Relaxed structures: YIn3

In YIn3, every Y atom was replaced by Li, Sc, La or Lu. Each began in the structure of YIn3, and the atoms and the lattice relaxed within its symmetry.

LiIn3 (Pm-3m), relaxed in PBEsol (VASP):
{"group": "Pm-3m", "cell": {"a": 4.479}, "sites": [["In", "3c", 0, 0.5, 0.5], ["Li", "1a", 0, 0, 0]]}

LiIn3 (Pm-3m), relaxed in PBE (our DFT code):
{"group": "Pm-3m", "cell": {"a": 4.584}, "sites": [["In", "3c", 0, 0.5, 0.5], ["Li", "1a", 0, 0, 0]]}

LiIn3 (Pm-3m), relaxed in PW91 (SIESTA):
{"group": "Pm-3m", "cell": {"a": 4.597}, "sites": [["In", "3c", 0, 0.5, 0.5], ["Li", "1a", 0, 0, 0]]}

ScIn3 (Pm-3m), relaxed in PW91 (SIESTA):
{"group": "Pm-3m", "cell": {"a": 4.542}, "sites": [["In", "3c", 0, 0.5, 0.5], ["Sc", "1a", 0, 0, 0]]}

LiIn3 (Pm-3m), held on the lattice of YIn3, relaxed in PBEsol (VASP):
{"group": "Pm-3m", "cell": {"a": 4.566}, "sites": [["In", "3c", 0, 0.5, 0.5], ["Li", "1a", 0, 0, 0]]}

LiIn3 (Pm-3m), held on the lattice of YIn3, relaxed in PBE (our DFT code):
{"group": "Pm-3m", "cell": {"a": 4.654}, "sites": [["In", "3c", 0, 0.5, 0.5], ["Li", "1a", 0, 0, 0]]}

LiIn3 (Pm-3m), held on the lattice of YIn3, relaxed in r2SCAN (our DFT code):
{"group": "Pm-3m", "cell": {"a": 4.617}, "sites": [["In", "3c", 0, 0.5, 0.5], ["Li", "1a", 0, 0, 0]]}

LiIn3 (Pm-3m), held on the lattice of YIn3, relaxed in PW91 (SIESTA):
{"group": "Pm-3m", "cell": {"a": 4.653}, "sites": [["In", "3c", 0, 0.5, 0.5], ["Li", "1a", 0, 0, 0]]}
